AlIn3Sn2S2 (C2)

This crystal was derived from Al2SiS (I-42d) by replacing 75% of the Al by In in an ordered pattern, then replacing Si by Sn.

Structure relaxed by HSE06 in our DFT code. Also run on that structure: revTPSS (VASP). Relaxed separately: r2SCAN (our DFT code) and the machine-learned potential MACE-MPA-0.

Computing times, on virtual CPUs of a shared AMD EPYC server
Method | k-points | One run
HSE06 (our DFT code) | 8×8×8 | 2 min on 16 CPUs
HSE06 (VASP) | 3×3×3 | not given
r2SCAN (our DFT code) | 8×8×8 | 2.6 min on 2 CPUs
revTPSS (VASP) | 8×8×8 | not given
MACE-MPA-0 | n/a | under 1 s on 1 CPU
One run is the wall time to compute the 8-atom cell from scratch, at fixed geometry with those k-points, plus any analysis of its bands, orbitals and charges, which differs between methods. Semilocal runs correct the energies, forces and stresses of HSE06 (VASP) for a coarse k-mesh, and a single run's time leaves them out.

The formation energy's elemental references include the S8 molecule.

{"space_group": "C2 (No. 5)", "abc_angstrom": [13.834, 6.274, 5.949], "angles": [90, 114.25, 90], "sites": [["Al", "2b", 0, 0.1657, 0.5], ["In", "4c", 0.2489, 0.1116, 0.2571], ["In", "2a", 0, 0.6132, 0], ["Sn", "4c", 0.3828, 0.3877, 0.1594], ["S", "4c", 0.1138, 0.3613, 0.376]]}

Method | Band gap (eV) | Formation energy (eV/atom) | Volume per atom (Å³) | Bulk modulus (GPa)
HSE06 | 0.49 | −0.289 | 29.42 | n/a
r2SCAN | 0.29 | −0.342 | 29.42 | n/a
MACE-MPA-0 | n/a | −0.244 | 29.80 | 46
revTPSS | 0.10 | n/a | n/a | n/a

In HSE06 the gap is indirect; the conduction edge is mainly In s and Sn s.

At 0 K, MACE-MPA-0 finds no imaginary vibration in a supercell of 64 atoms.